Relaxed structures: Mg2Zn2SnGeO8

In Mg2Zn2SnGeO8, every Ge atom was replaced by Si, Hf, W or Pb. Each began in the structure of Mg2Zn2SnGeO8, and the atoms and the lattice relaxed within its symmetry.

Mg2Zn2SnGeO8 (C2/m), relaxed in r2SCAN+rVV10:
{"group": "C2/m", "cell": {"a": 10.353, "b": 5.915, "c": 6.045, "beta": 125.43}, "sites": [["Ge", "2c", 0, 0, 0.5], ["Mg", "4f", 0.25, 0.25, 0.5], ["O", "4i", 0.2225, 0, 0.7095], ["O", "4i", 0.2368, 0, 0.2596], ["O", "8j", 0.0027, 0.2273, 0.2666], ["Sn", "2a", 0, 0, 0], ["Zn", "4i", 0.1411, 0.5, 0.8883]]}

Mg2Zn2SnGeO8 (C2/m), relaxed in HSE06:
{"group": "C2/m", "cell": {"a": 10.39, "b": 5.946, "c": 6.051, "beta": 125.39}, "sites": [["Ge", "2c", 0, 0, 0.5], ["Mg", "4f", 0.25, 0.25, 0.5], ["O", "4i", 0.2211, 0, 0.7082], ["O", "4i", 0.2355, 0, 0.2586], ["O", "8j", 0.0024, 0.2255, 0.2659], ["Sn", "2a", 0, 0, 0], ["Zn", "4i", 0.1411, 0.5, 0.8873]]}

Mg2Zn2SnGeO8 (C2/m), relaxed in HSE12:
{"group": "C2/m", "cell": {"a": 10.362, "b": 5.929, "c": 6.033, "beta": 125.38}, "sites": [["Ge", "2c", 0, 0, 0.5], ["Mg", "4f", 0.25, 0.25, 0.5], ["O", "4i", 0.2209, 0, 0.7083], ["O", "4i", 0.2353, 0, 0.2584], ["O", "8j", 0.0024, 0.2252, 0.266], ["Sn", "2a", 0, 0, 0], ["Zn", "4i", 0.1407, 0.5, 0.8868]]}

Mg2Zn2SnSiO8 (C2/m), relaxed in r2SCAN:
{"group": "C2/m", "cell": {"a": 10.273, "b": 5.877, "c": 5.966, "beta": 125.23}, "sites": [["Mg", "4f", 0.25, 0.25, 0.5], ["O", "4i", 0.2127, 0, 0.7027], ["O", "4i", 0.2367, 0, 0.2602], ["O", "8j", 0.0017, 0.2208, 0.2756], ["Si", "2c", 0, 0, 0.5], ["Sn", "2a", 0, 0, 0], ["Zn", "4i", 0.141, 0.5, 0.8887]]}

Mg2Zn2SnSiO8 (C2/m), relaxed in PBEsol:
{"group": "C2/m", "cell": {"a": 10.294, "b": 5.88, "c": 5.978, "beta": 125.3}, "sites": [["Mg", "4f", 0.25, 0.25, 0.5], ["O", "4i", 0.2131, 0, 0.703], ["O", "4i", 0.2373, 0, 0.2606], ["O", "8j", 0.0015, 0.2218, 0.2758], ["Si", "2c", 0, 0, 0.5], ["Sn", "2a", 0, 0, 0], ["Zn", "4i", 0.1421, 0.5, 0.8902]]}

Mg2Zn2SnSiO8 (C2/m), relaxed in r2SCAN+rVV10:
{"group": "C2/m", "cell": {"a": 10.244, "b": 5.858, "c": 5.954, "beta": 125.23}, "sites": [["Mg", "4f", 0.25, 0.25, 0.5], ["O", "4i", 0.2131, 0, 0.7031], ["O", "4i", 0.2371, 0, 0.2603], ["O", "8j", 0.0018, 0.2212, 0.2758], ["Si", "2c", 0, 0, 0.5], ["Sn", "2a", 0, 0, 0], ["Zn", "4i", 0.1407, 0.5, 0.889]]}

Mg2Zn2SnSiO8 (C2/m), relaxed in HSE06:
{"group": "C2/m", "cell": {"a": 10.281, "b": 5.889, "c": 5.957, "beta": 125.19}, "sites": [["Mg", "4f", 0.25, 0.25, 0.5], ["O", "4i", 0.2119, 0, 0.7023], ["O", "4i", 0.2357, 0, 0.2598], ["O", "8j", 0.0016, 0.2197, 0.275], ["Si", "2c", 0, 0, 0.5], ["Sn", "2a", 0, 0, 0], ["Zn", "4i", 0.141, 0.5, 0.8876]]}

Mg2Zn2SnSiO8 (C2/m), relaxed in HSE12:
{"group": "C2/m", "cell": {"a": 10.255, "b": 5.873, "c": 5.939, "beta": 125.18}, "sites": [["Mg", "4f", 0.25, 0.25, 0.5], ["O", "4i", 0.2119, 0, 0.7025], ["O", "4i", 0.2355, 0, 0.2595], ["O", "8j", 0.0015, 0.2196, 0.2749], ["Si", "2c", 0, 0, 0.5], ["Sn", "2a", 0, 0, 0], ["Zn", "4i", 0.1406, 0.5, 0.887]]}

Mg2Zn2HfSnO8 (C2/m), relaxed in PBEsol:
{"group": "C2/m", "cell": {"a": 10.627, "b": 6.021, "c": 6.231, "beta": 125.8}, "sites": [["Hf", "2c", 0, 0, 0.5], ["Mg", "4f", 0.25, 0.25, 0.5], ["O", "4i", 0.236, 0, 0.2533], ["O", "4i", 0.2375, 0, 0.7181], ["O", "8j", 0.0044, 0.235, 0.2555], ["Sn", "2a", 0, 0, 0], ["Zn", "4i", 0.1394, 0.5, 0.894]]}

Mg2Zn2HfSnO8 (C2/m), relaxed in r2SCAN+rVV10:
{"group": "C2/m", "cell": {"a": 10.604, "b": 5.999, "c": 6.223, "beta": 125.91}, "sites": [["Hf", "2c", 0, 0, 0.5], ["Mg", "4f", 0.25, 0.25, 0.5], ["O", "4i", 0.236, 0, 0.2534], ["O", "4i", 0.2381, 0, 0.7182], ["O", "8j", 0.0048, 0.2345, 0.2547], ["Sn", "2a", 0, 0, 0], ["Zn", "4i", 0.1388, 0.5, 0.8928]]}

Mg2Zn2HfSnO8 (C2/m), relaxed in HSE06:
{"group": "C2/m", "cell": {"a": 10.645, "b": 6.034, "c": 6.237, "beta": 125.85}, "sites": [["Hf", "2c", 0, 0, 0.5], ["Mg", "4e", 0.25, 0.25, 0], ["O", "4i", 0.2344, 0, 0.2171], ["O", "4i", 0.2371, 0, 0.7572], ["O", "8j", 0.0045, 0.2326, 0.755], ["Sn", "2a", 0, 0, 0], ["Zn", "4i", 0.1385, 0.5, 0.3844]]}

Mg2Zn2HfSnO8 (C2/m), relaxed in HSE12:
{"group": "C2/m", "cell": {"a": 10.62, "b": 6.018, "c": 6.224, "beta": 125.85}, "sites": [["Hf", "2c", 0, 0, 0.5], ["Mg", "4e", 0.25, 0.25, 0], ["O", "4i", 0.2344, 0, 0.2173], ["O", "4i", 0.2372, 0, 0.7573], ["O", "8j", 0.0045, 0.2324, 0.7554], ["Sn", "2a", 0, 0, 0], ["Zn", "4i", 0.1383, 0.5, 0.3843]]}

Mg2Zn2SnWO8 (C2/m), relaxed in PBEsol:
{"group": "C2/m", "cell": {"a": 10.551, "b": 5.998, "c": 6.341, "beta": 126.39}, "sites": [["Mg", "4f", 0.25, 0.25, 0.5], ["O", "4i", 0.229, 0, 0.7224], ["O", "4i", 0.2462, 0, 0.2788], ["O", "8j", 0.0011, 0.2259, 0.263], ["Sn", "2a", 0, 0, 0], ["W", "2c", 0, 0, 0.5], ["Zn", "4i", 0.1381, 0.5, 0.8727]]}

Mg2Zn2SnWO8 (C2/m), relaxed in r2SCAN+rVV10:
{"group": "C2/m", "cell": {"a": 10.463, "b": 5.995, "c": 6.33, "beta": 126.86}, "sites": [["Mg", "4f", 0.25, 0.25, 0.5], ["O", "4i", 0.2293, 0, 0.7206], ["O", "4i", 0.2462, 0, 0.2763], ["O", "8j", 0.0014, 0.2261, 0.2518], ["Sn", "2a", 0, 0, 0], ["W", "2c", 0, 0, 0.5], ["Zn", "4i", 0.1335, 0.5, 0.869]]}

Mg2Zn2SnWO8 (C2/m), relaxed in HSE06:
{"group": "C2/m", "cell": {"a": 10.485, "b": 6.024, "c": 6.332, "beta": 126.83}, "sites": [["Mg", "4f", 0.25, 0.25, 0.5], ["O", "4i", 0.227, 0, 0.7178], ["O", "4i", 0.2444, 0, 0.273], ["O", "8j", 0.0019, 0.2255, 0.2483], ["Sn", "2a", 0, 0, 0], ["W", "2c", 0, 0, 0.5], ["Zn", "4i", 0.1317, 0.5, 0.8672]]}

Mg2Zn2SnWO8 (C2/m), relaxed in HSE12:
{"group": "C2/m", "cell": {"a": 10.457, "b": 6.012, "c": 6.309, "beta": 126.8}, "sites": [["Mg", "4f", 0.25, 0.25, 0.5], ["O", "4i", 0.2271, 0, 0.7177], ["O", "4i", 0.2438, 0, 0.2718], ["O", "8j", 0.0019, 0.2259, 0.2475], ["Sn", "2a", 0, 0, 0], ["W", "2c", 0, 0, 0.5], ["Zn", "4i", 0.1317, 0.5, 0.8683]]}

Mg2Zn2SnPbO8 (C2/m), relaxed in PBEsol:
{"group": "C2/m", "cell": {"a": 10.702, "b": 6.061, "c": 6.331, "beta": 126.18}, "sites": [["Mg", "4e", 0.25, 0.25, 0], ["O", "4i", 0.2379, 0, 0.2205], ["O", "4i", 0.2447, 0, 0.7674], ["O", "8j", 0.0058, 0.2406, 0.7665], ["Pb", "2c", 0, 0, 0.5], ["Sn", "2a", 0, 0, 0], ["Zn", "4i", 0.1411, 0.5, 0.3904]]}

Mg2Zn2SnPbO8 (C2/m), relaxed in r2SCAN+rVV10:
{"group": "C2/m", "cell": {"a": 10.654, "b": 6.037, "c": 6.316, "beta": 126.2}, "sites": [["Mg", "4e", 0.25, 0.25, 0], ["O", "4i", 0.238, 0, 0.2203], ["O", "4i", 0.2445, 0, 0.7673], ["O", "8j", 0.0059, 0.2396, 0.767], ["Pb", "2c", 0, 0, 0.5], ["Sn", "2a", 0, 0, 0], ["Zn", "4i", 0.1401, 0.5, 0.3896]]}

Mg2Zn2SnPbO8 (C2/m), relaxed in HSE06:
{"group": "C2/m", "cell": {"a": 10.682, "b": 6.07, "c": 6.32, "beta": 126.15}, "sites": [["Mg", "4e", 0.25, 0.25, 0], ["O", "4i", 0.2364, 0, 0.219], ["O", "4i", 0.2419, 0, 0.7647], ["O", "8j", 0.0056, 0.2368, 0.7658], ["Pb", "2c", 0, 0, 0.5], ["Sn", "2a", 0, 0, 0], ["Zn", "4i", 0.1392, 0.5, 0.3883]]}

Mg2Zn2SnPbO8 (C2/m), relaxed in HSE12:
{"group": "C2/m", "cell": {"a": 10.652, "b": 6.052, "c": 6.303, "beta": 126.15}, "sites": [["Mg", "4e", 0.25, 0.25, 0], ["O", "4i", 0.2363, 0, 0.2191], ["O", "4i", 0.2416, 0, 0.7641], ["O", "8j", 0.0054, 0.2363, 0.7655], ["Pb", "2c", 0, 0, 0.5], ["Sn", "2a", 0, 0, 0], ["Zn", "4i", 0.1389, 0.5, 0.3879]]}

Mg2Zn2SnPbO8 (C2/m), held on the lattice of Mg2Zn2SnGeO8, relaxed in r2SCAN:
{"group": "C2/m", "cell": {"a": 10.382, "b": 5.935, "c": 6.058, "beta": 125.42}, "sites": [["Mg", "4f", 0.25, 0.25, 0.5], ["O", "4i", 0.2387, 0, 0.2565], ["O", "4i", 0.2458, 0, 0.7231], ["O", "8j", 0.0079, 0.2446, 0.2471], ["Pb", "2c", 0, 0, 0.5], ["Sn", "2a", 0, 0, 0], ["Zn", "4i", 0.1381, 0.5, 0.8886]]}

Mg2Zn2SnPbO8 (C2/m), held on the lattice of Mg2Zn2SnGeO8, relaxed in PBEsol:
{"group": "C2/m", "cell": {"a": 10.404, "b": 5.939, "c": 6.072, "beta": 125.49}, "sites": [["Mg", "4f", 0.25, 0.25, 0.5], ["O", "4i", 0.2392, 0, 0.2572], ["O", "4i", 0.2464, 0, 0.7237], ["O", "8j", 0.0077, 0.2459, 0.247], ["Pb", "2c", 0, 0, 0.5], ["Sn", "2a", 0, 0, 0], ["Zn", "4i", 0.1395, 0.5, 0.8897]]}

Mg2Zn2SnPbO8 (C2/m), held on the lattice of Mg2Zn2SnGeO8, relaxed in r2SCAN+rVV10:
{"group": "C2/m", "cell": {"a": 10.353, "b": 5.915, "c": 6.045, "beta": 125.43}, "sites": [["Mg", "4f", 0.25, 0.25, 0.5], ["O", "4i", 0.2391, 0, 0.2571], ["O", "4i", 0.2462, 0, 0.7235], ["O", "8j", 0.008, 0.2451, 0.2472], ["Pb", "2c", 0, 0, 0.5], ["Sn", "2a", 0, 0, 0], ["Zn", "4i", 0.1383, 0.5, 0.8887]]}

Mg2Zn2SnPbO8 (C2/m), held on the lattice of Mg2Zn2SnGeO8, relaxed in HSE06:
{"group": "C2/m", "cell": {"a": 10.39, "b": 5.947, "c": 6.051, "beta": 125.39}, "sites": [["Mg", "4f", 0.25, 0.25, 0.5], ["O", "4i", 0.2377, 0, 0.2551], ["O", "4i", 0.2439, 0, 0.7214], ["O", "8j", 0.0077, 0.2423, 0.2477], ["Pb", "2c", 0, 0, 0.5], ["Sn", "2a", 0, 0, 0], ["Zn", "4i", 0.1374, 0.5, 0.8882]]}

Mg2Zn2SnPbO8 (C2/m), held on the lattice of Mg2Zn2SnGeO8, relaxed in HSE12:
{"group": "C2/m", "cell": {"a": 10.362, "b": 5.929, "c": 6.033, "beta": 125.39}, "sites": [["Mg", "4f", 0.25, 0.25, 0.5], ["O", "4i", 0.2376, 0, 0.2547], ["O", "4i", 0.2436, 0, 0.7213], ["O", "8j", 0.0076, 0.2419, 0.2478], ["Pb", "2c", 0, 0, 0.5], ["Sn", "2a", 0, 0, 0], ["Zn", "4i", 0.137, 0.5, 0.8879]]}
